Orthorhombic CdZn5Te6 from first principles

This crystal was derived from CdHg5Te6 (C2; itself made from HgTe by substitution) by replacing Hg by Zn.

The geometry is from LDA (our DFT code, 420 eV cutoff) under symmetry constraints. Single-point runs followed with the hybrid HSE06@PBE (GPAW) and GLLB-SC (GPAW). Values from the machine-learned potential MACE-MPA-0 follow a separate relaxation.

Computing times, on virtual CPUs of a shared Intel Xeon (Granite Rapids) server
Method | k-points | One run
LDA (our DFT code) | 7×7×2 | not given
GLLB-SC (GPAW) | 7×7×2 | 3.4 min on 2 CPUs
HSE06@PBE (GPAW) | 4×4×1 | 3.4 min on 2 CPUs
MACE-MPA-0 | n/a | under 1 s on 1 CPU
One run is the wall time to compute the 12-atom cell from scratch, at fixed geometry with those k-points, plus any analysis of its bands, orbitals and charges, which differs between methods.

Spin-orbit coupling is left out of the properties listed below, though the crystal holds Te. In LDA, the valence edge lies off the points of symmetry and was only roughly located, which at times puts the hole mass 10% or more off.

Property | Method and value
Band gap (eV) | LDA gives 0.37, HSE06@PBE gives 1.32, GLLB-SC gives 0.98
Formation energy (eV/atom) | LDA gives −0.262, MACE-MPA-0 gives −0.346
Volume per atom (Å³) | LDA gives 25.07, MACE-MPA-0 gives 27.44
Bulk modulus (GPa) | LDA gives 59, MACE-MPA-0 gives 52
Harmonic-mean electron mass (m_e) | LDA gives 0.052, GLLB-SC gives 0.077
Harmonic-mean hole mass (m_e) | LDA gives 0.23, GLLB-SC gives 0.27
Shear modulus (GPa) | LDA gives 28, MACE-MPA-0 gives 23

In LDA the gap is indirect; the valence edge is mainly Te p; the conduction edge is mainly Zn s and Te s.

At 0 K, LDA finds no imaginary vibration at the zone centre.

The crystal is orthorhombic (C222). Its primitive cell in POSCAR format:
CdZn5Te6
1.0
3.7187 -2.1074 0.0006
3.7187 2.1074 0.0006
-0.0032 0 19.1945
Cd Te Zn
1 6 5
Direct
0.5 0.5 0.5
0.5 0.5 0.2445
0 0.5 0.0814
0.5 0 0.4072
0.5 0.5 0.7555
0 0.5 0.5928
0.5 0 0.9186
0.5 0.5 0
0 0.5 0.3256
0.5 0 0.1635
0 0.5 0.8365
0.5 0 0.6744

Zn has 4 Te at 2.63 to 2.65 Å; Cd has 4 Te at 2.78 Å.